Relaxed structures: In3GaBSb5

A uniaxial stress strained In3GaBSb5 along [0001]. Positive strain is tensile. Indices refer to the conventional cell of the ordered crystal (R3m). The atoms and the rest of the lattice relaxed, so that the only stress is the imposed one.

In3GaBSb5 (R3m), -1% uniaxial strain along [0001], relaxed in r2SCAN (VASP):
{"group": "R3m", "cell": {"a": 4.416, "c": 53.988}, "sites": [["B", "3a", 0, 0, 0.4465], ["Ga", "3a", 0, 0, 0.0555], ["In", "3a", 0, 0, 0.2487], ["In", "3a", 0, 0, 0.6537], ["In", "3a", 0, 0, 0.8438], ["Sb", "3a", 0, 0, 0.0067], ["Sb", "3a", 0, 0, 0.197], ["Sb", "3a", 0, 0, 0.4044], ["Sb", "3a", 0, 0, 0.6019], ["Sb", "3a", 0, 0, 0.7918]]}

In3GaBSb5 (R3m), -1% uniaxial strain along [0001], relaxed in PBEsol (VASP):
{"group": "R3m", "cell": {"a": 4.385, "c": 53.76}, "sites": [["B", "3a", 0, 0, 0.5531], ["Ga", "3a", 0, 0, 0.9442], ["In", "3a", 0, 0, 0.1566], ["In", "3a", 0, 0, 0.3463], ["In", "3a", 0, 0, 0.7515], ["Sb", "3a", 0, 0, 0.2087], ["Sb", "3a", 0, 0, 0.3981], ["Sb", "3a", 0, 0, 0.5953], ["Sb", "3a", 0, 0, 0.8032], ["Sb", "3a", 0, 0, 0.993]]}

In3GaBSb5 (R3m), -2% uniaxial strain along [0001], relaxed in r2SCAN (VASP):
{"group": "R3m", "cell": {"a": 4.428, "c": 53.443}, "sites": [["B", "3a", 0, 0, 0.5534], ["Ga", "3a", 0, 0, 0.9444], ["In", "3a", 0, 0, 0.156], ["In", "3a", 0, 0, 0.3462], ["In", "3a", 0, 0, 0.7511], ["Sb", "3a", 0, 0, 0.2083], ["Sb", "3a", 0, 0, 0.3983], ["Sb", "3a", 0, 0, 0.5958], ["Sb", "3a", 0, 0, 0.8032], ["Sb", "3a", 0, 0, 0.9934]]}

In3GaBSb5 (R3m), -2% uniaxial strain along [0001], relaxed in PBEsol (VASP):
{"group": "R3m", "cell": {"a": 4.398, "c": 53.217}, "sites": [["B", "3a", 0, 0, 0.447], ["Ga", "3a", 0, 0, 0.056], ["In", "3a", 0, 0, 0.2486], ["In", "3a", 0, 0, 0.6538], ["In", "3a", 0, 0, 0.8435], ["Sb", "3a", 0, 0, 0.0068], ["Sb", "3a", 0, 0, 0.1967], ["Sb", "3a", 0, 0, 0.4046], ["Sb", "3a", 0, 0, 0.6018], ["Sb", "3a", 0, 0, 0.7912]]}

In3GaBSb5 (R3m), -3% uniaxial strain along [0001], relaxed in r2SCAN (VASP):
{"group": "R3m", "cell": {"a": 4.441, "c": 52.897}, "sites": [["B", "3a", 0, 0, 0.5532], ["Ga", "3a", 0, 0, 0.9442], ["In", "3a", 0, 0, 0.1558], ["In", "3a", 0, 0, 0.3461], ["In", "3a", 0, 0, 0.751], ["Sb", "3a", 0, 0, 0.2084], ["Sb", "3a", 0, 0, 0.3985], ["Sb", "3a", 0, 0, 0.5959], ["Sb", "3a", 0, 0, 0.8033], ["Sb", "3a", 0, 0, 0.9936]]}

In3GaBSb5 (R3m), -3% uniaxial strain along [0001], relaxed in PBEsol (VASP):
{"group": "R3m", "cell": {"a": 4.412, "c": 52.674}, "sites": [["B", "3a", 0, 0, 0.5528], ["Ga", "3a", 0, 0, 0.9439], ["In", "3a", 0, 0, 0.1563], ["In", "3a", 0, 0, 0.3461], ["In", "3a", 0, 0, 0.7512], ["Sb", "3a", 0, 0, 0.2089], ["Sb", "3a", 0, 0, 0.3984], ["Sb", "3a", 0, 0, 0.5956], ["Sb", "3a", 0, 0, 0.8035], ["Sb", "3a", 0, 0, 0.9933]]}

In3GaBSb5 (R3m), -3% uniaxial strain along [0001], other dimensions held, relaxed in r2SCAN (VASP):
{"group": "R3m", "cell": {"a": 4.405, "c": 52.897}, "sites": [["B", "3a", 0, 0, 0.4468], ["Ga", "3a", 0, 0, 0.0558], ["In", "3a", 0, 0, 0.2489], ["In", "3a", 0, 0, 0.6538], ["In", "3a", 0, 0, 0.844], ["Sb", "3a", 0, 0, 0.0066], ["Sb", "3a", 0, 0, 0.1968], ["Sb", "3a", 0, 0, 0.4042], ["Sb", "3a", 0, 0, 0.6017], ["Sb", "3a", 0, 0, 0.7916]]}

In3GaBSb5 (R3m), -3% uniaxial strain along [0001], other dimensions held, relaxed in PBEsol (VASP):
{"group": "R3m", "cell": {"a": 4.373, "c": 52.674}, "sites": [["B", "3a", 0, 0, 0.4472], ["Ga", "3a", 0, 0, 0.0561], ["In", "3a", 0, 0, 0.2486], ["In", "3a", 0, 0, 0.6538], ["In", "3a", 0, 0, 0.8435], ["Sb", "3a", 0, 0, 0.0068], ["Sb", "3a", 0, 0, 0.1966], ["Sb", "3a", 0, 0, 0.4045], ["Sb", "3a", 0, 0, 0.6017], ["Sb", "3a", 0, 0, 0.7911]]}
